Crystal record: MgTiN2 (I-42d)

MgTiN2 was modelled from ZnTiN2 (I-42d) by replacing Zn by Mg.

Method
PBEsol: plane-wave DFT (Quantum ESPRESSO), gave the structure
HSE06: hybrid DFT (VASP), at the PBEsol geometry
MACE-MPA-0: machine-learned potential, relaxed for itself
r2SCAN: meta-GGA DFT (VASP), relaxed for itself

Computing times, on virtual CPUs of a shared Intel Xeon server
Method | k-points | One run
PBEsol (Quantum ESPRESSO) | 8×8×8 | 3.6 min on 2 CPUs
r2SCAN (VASP) | 8×8×8 | not given
MS1 (VASP) | 8×8×8 | not given
DD-RSH-CAM (VASP) | 5×5×5 | not given
HSE06 (VASP) | 4×4×4 | not given
MACE-MPA-0 | n/a | under 1 s on 1 CPU
PBEsol+DMFT (w2dynamics) | 10×10×10 | not given
One run is the wall time to compute the 8-atom cell from scratch, at fixed geometry with those k-points, plus any analysis of its bands, orbitals and charges, which differs between methods. One run of DD-RSH-CAM (VASP) leaves out the run for its permittivity. Semilocal runs correct the energies, forces and stresses of HSE06 (VASP) for a coarse k-mesh, and a single run's time leaves them out. DMFT's k-points and times are for primitive cells, which can have fewer atoms, and one run covers its bands and all the iterations of its loop.

The HSE06 k-mesh is coarse, which can put its gap about 0.05 eV off.

Structure
{"space_group": "I-42d (No. 122)", "abc_angstrom": [4.695, 4.695, 8.998], "angles": [90, 90, 90], "sites": [["N", "8d", 0.25, 0.2162, 0.375], ["Ti", "4b", 0, 0, 0.5], ["Mg", "4a", 0, 0, 0]]}

Mg has 4 N at 2.10 Å; Ti has 4 N at 1.92 Å.

Stability
At 0 K, PBEsol finds no imaginary vibration at the zone centre.

Properties
Property | Method and value
Band gap (eV) | PBEsol gives 2.23, HSE06 gives 3.35, r2SCAN gives 2.60
Formation energy (eV/atom) | PBEsol gives −1.332, MACE-MPA-0 gives −1.287, r2SCAN gives −1.490
Volume per atom (Å³) | PBEsol gives 12.39, MACE-MPA-0 gives 12.77, r2SCAN gives 12.47
Bulk modulus (GPa) | PBEsol gives 147, MACE-MPA-0 gives 145, r2SCAN gives 153
Harmonic-mean electron mass (m_e) | PBEsol gives 0.824, HSE06 gives 0.793, r2SCAN gives 0.839
Harmonic-mean hole mass (m_e) | HSE06 gives 1.93
Shear modulus (GPa) | PBEsol gives 59, MACE-MPA-0 gives 58, r2SCAN gives 65

In PBEsol the gap is indirect; the valence edge is mainly N p; the conduction edge is mainly Ti d. Dynamical mean-field theory (PBEsol+DMFT in w2dynamics; U = 4.6 eV and J = 0.57 eV on Ti d; a static U of 6 eV on N p) describes the paramagnet at 600 K. Such results depend on U and J, and a gap is typically 0.6 eV off. The paramagnet is an insulator, whose states are 8% Ti d just below the gap and 81% just above. It has a gap of about 3.2 eV and no large unscreened d moment.

Experiment
A sample of this composition has been made, with a cell that fits Fm-3m (Wang et al., 2018).